Relaxed structures: Sn2Si2CGe3

In Sn2Si2CGe3, every Sn atom was replaced by Nb, Hf or Pb. Each began in the structure of Sn2Si2CGe3, and the atoms and the lattice relaxed within its symmetry.

Pb2Si2CGe3 (Amm2), held on the lattice of Sn2Si2CGe3, relaxed in PBEsol (GPAW):
{"group": "Amm2", "cell": {"a": 3.94, "b": 7.746, "c": 11.17}, "sites": [["C", "2a", 0, 0, 0.6051], ["Ge", "2a", 0, 0, 0.2421], ["Ge", "4e", 0.5, 0.1733, 0.8423], ["Pb", "2b", 0.5, 0, 0.0631], ["Pb", "2b", 0.5, 0, 0.4775], ["Si", "4d", 0, 0.1808, 0.7137]]}
